Relaxed structures: Mg2Y3Al

In Mg2Y3Al, one Mg atom in 12 was replaced by Cd or Au. All runs used one cell of 36 atoms, in which the atoms and the lattice relaxed.

Mg2Y3Al (P-3m1), relaxed in r2SCAN+D3(BJ)-ATM:
{"group": "P-3m1", "cell": {"a": 5.251, "c": 6.439}, "sites": [["Al", "1b", 0, 0, 0.5], ["Mg", "2d", "1/3", "2/3", 0.8454], ["Y", "1a", 0, 0, 0], ["Y", "2d", "1/3", "2/3", 0.3427]]}

Cd substituting for Mg in Mg2Y3Al (P-3m1), 1 in 12, relaxed in r2SCAN:
{"group": "P31m", "cell": {"a": 9.129, "c": 12.934}, "sites": [["Al", "3c", 0, 0.6593, 0.2474], ["Al", "3c", 0, 0.6661, 0.7491], ["Cd", "1a", 0, 0, 0.4313], ["Mg", "1a", 0, 0, 0.9248], ["Mg", "2b", "1/3", "2/3", 0.4217], ["Mg", "2b", "1/3", "2/3", 0.9225], ["Mg", "3c", 0, 0.3339, 0.0776], ["Mg", "3c", 0, 0.3345, 0.5783], ["Y", "1a", 0, 0, 0.1756], ["Y", "1a", 0, 0, 0.6732], ["Y", "2b", "1/3", "2/3", 0.1711], ["Y", "2b", "1/3", "2/3", 0.6705], ["Y", "3c", 0, 0.3282, 0.3295], ["Y", "3c", 0, 0.3332, 0.8288], ["Y", "3c", 0, 0.6667, 0.498], ["Y", "3c", 0, 0.6674, 0.9992]]}

Cd substituting for Mg in Mg2Y3Al (P-3m1), 1 in 12, relaxed in PBEsol:
{"group": "P31m", "cell": {"a": 9.019, "c": 12.759}, "sites": [["Al", "3c", 0, 0.6595, 0.2476], ["Al", "3c", 0, 0.6661, 0.7492], ["Cd", "1a", 0, 0, 0.4298], ["Mg", "1a", 0, 0, 0.9238], ["Mg", "2b", "1/3", "2/3", 0.4202], ["Mg", "2b", "1/3", "2/3", 0.9209], ["Mg", "3c", 0, 0.3336, 0.079], ["Mg", "3c", 0, 0.334, 0.5794], ["Y", "1a", 0, 0, 0.1755], ["Y", "1a", 0, 0, 0.673], ["Y", "2b", "1/3", "2/3", 0.1705], ["Y", "2b", "1/3", "2/3", 0.6697], ["Y", "3c", 0, 0.3284, 0.3299], ["Y", "3c", 0, 0.333, 0.8292], ["Y", "3c", 0, 0.6663, 0.4982], ["Y", "3c", 0, 0.6671, 0.9994]]}

Cd substituting for Mg in Mg2Y3Al (P-3m1), 1 in 12, relaxed in r2SCAN+D3(BJ)-ATM:
{"group": "P31m", "cell": {"a": 9.085, "c": 12.868}, "sites": [["Al", "3c", 0, 0.6592, 0.2475], ["Al", "3c", 0, 0.6661, 0.7491], ["Cd", "1a", 0, 0, 0.4312], ["Mg", "1a", 0, 0, 0.9246], ["Mg", "2b", "1/3", "2/3", 0.4213], ["Mg", "2b", "1/3", "2/3", 0.9222], ["Mg", "3c", 0, 0.334, 0.0778], ["Mg", "3c", 0, 0.3342, 0.5785], ["Y", "1a", 0, 0, 0.1755], ["Y", "1a", 0, 0, 0.6733], ["Y", "2b", "1/3", "2/3", 0.171], ["Y", "2b", "1/3", "2/3", 0.6703], ["Y", "3c", 0, 0.3282, 0.3295], ["Y", "3c", 0, 0.3332, 0.8289], ["Y", "3c", 0, 0.6663, 0.4981], ["Y", "3c", 0, 0.6675, 0.9992]]}

Cd substituting for Mg in Mg2Y3Al (P-3m1), 1 in 12, relaxed in HSE06:
{"group": "P31m", "cell": {"a": 9.123, "c": 12.928}, "sites": [["Al", "3c", 0, 0.6593, 0.2474], ["Al", "3c", 0, 0.6662, 0.7493], ["Cd", "1a", 0, 0, 0.4313], ["Mg", "1a", 0, 0, 0.9248], ["Mg", "2b", "1/3", "2/3", 0.4217], ["Mg", "2b", "1/3", "2/3", 0.9227], ["Mg", "3c", 0, 0.3335, 0.578], ["Mg", "3c", 0, 0.3342, 0.0772], ["Y", "1a", 0, 0, 0.1739], ["Y", "1a", 0, 0, 0.6732], ["Y", "2b", "1/3", "2/3", 0.1705], ["Y", "2b", "1/3", "2/3", 0.6697], ["Y", "3c", 0, 0.3292, 0.3299], ["Y", "3c", 0, 0.3334, 0.8294], ["Y", "3c", 0, 0.6653, 0.4984], ["Y", "3c", 0, 0.6676, 0.9994]]}

Au substituting for Mg in Mg2Y3Al (P-3m1), 1 in 12, relaxed in r2SCAN:
{"group": "P31m", "cell": {"a": 9.109, "c": 12.899}, "sites": [["Al", "3c", 0, 0.6531, 0.2454], ["Al", "3c", 0, 0.6651, 0.7482], ["Au", "1a", 0, 0, 0.4328], ["Mg", "1a", 0, 0, 0.9247], ["Mg", "2b", "1/3", "2/3", 0.4225], ["Mg", "2b", "1/3", "2/3", 0.9227], ["Mg", "3c", 0, 0.3345, 0.0784], ["Mg", "3c", 0, 0.3439, 0.5799], ["Y", "1a", 0, 0, 0.1802], ["Y", "1a", 0, 0, 0.6673], ["Y", "2b", "1/3", "2/3", 0.1716], ["Y", "2b", "1/3", "2/3", 0.6709], ["Y", "3c", 0, 0.3217, 0.3316], ["Y", "3c", 0, 0.3321, 0.8291], ["Y", "3c", 0, 0.6678, 0.9987], ["Y", "3c", 0, 0.6775, 0.4952]]}

Au substituting for Mg in Mg2Y3Al (P-3m1), 1 in 12, relaxed in PBEsol:
{"group": "P31m", "cell": {"a": 8.998, "c": 12.729}, "sites": [["Al", "3c", 0, 0.3344, 0.2516], ["Al", "3c", 0, 0.3468, 0.7541], ["Au", "1a", 0, 0, 0.5697], ["Mg", "1a", 0, 0, 0.0765], ["Mg", "2b", "1/3", "2/3", 0.0789], ["Mg", "2b", "1/3", "2/3", 0.5791], ["Mg", "3c", 0, 0.6574, 0.4191], ["Mg", "3c", 0, 0.666, 0.9202], ["Y", "1a", 0, 0, 0.3325], ["Y", "1a", 0, 0, 0.8199], ["Y", "2b", "1/3", "2/3", 0.33], ["Y", "2b", "1/3", "2/3", 0.8292], ["Y", "3c", 0, 0.3242, 0.5042], ["Y", "3c", 0, 0.3324, 0.0011], ["Y", "3c", 0, 0.6678, 0.1706], ["Y", "3c", 0, 0.6778, 0.6681]]}

Au substituting for Mg in Mg2Y3Al (P-3m1), 1 in 12, relaxed in r2SCAN+D3(BJ)-ATM:
{"group": "P31m", "cell": {"a": 9.065, "c": 12.833}, "sites": [["Al", "3c", 0, 0.653, 0.2455], ["Al", "3c", 0, 0.6652, 0.7482], ["Au", "1a", 0, 0, 0.4318], ["Mg", "1a", 0, 0, 0.9244], ["Mg", "2b", "1/3", "2/3", 0.4222], ["Mg", "2b", "1/3", "2/3", 0.9224], ["Mg", "3c", 0, 0.3346, 0.0787], ["Mg", "3c", 0, 0.3436, 0.5802], ["Y", "1a", 0, 0, 0.1801], ["Y", "1a", 0, 0, 0.6674], ["Y", "2b", "1/3", "2/3", 0.1714], ["Y", "2b", "1/3", "2/3", 0.6707], ["Y", "3c", 0, 0.3218, 0.3317], ["Y", "3c", 0, 0.3321, 0.8292], ["Y", "3c", 0, 0.668, 0.9987], ["Y", "3c", 0, 0.6768, 0.4954]]}

Au substituting for Mg in Mg2Y3Al (P-3m1), 1 in 12, relaxed in HSE06:
{"group": "P31m", "cell": {"a": 9.104, "c": 12.894}, "sites": [["Al", "3c", 0, 0.335, 0.2514], ["Al", "3c", 0, 0.347, 0.7547], ["Au", "1a", 0, 0, 0.5666], ["Mg", "1a", 0, 0, 0.0754], ["Mg", "2b", "1/3", "2/3", 0.0771], ["Mg", "2b", "1/3", "2/3", 0.5774], ["Mg", "3c", 0, 0.6576, 0.4203], ["Mg", "3c", 0, 0.6651, 0.9221], ["Y", "1a", 0, 0, 0.3327], ["Y", "1a", 0, 0, 0.8215], ["Y", "2b", "1/3", "2/3", 0.3298], ["Y", "2b", "1/3", "2/3", 0.829], ["Y", "3c", 0, 0.3238, 0.5044], ["Y", "3c", 0, 0.332, 0.0011], ["Y", "3c", 0, 0.6676, 0.1703], ["Y", "3c", 0, 0.6776, 0.6681]]}
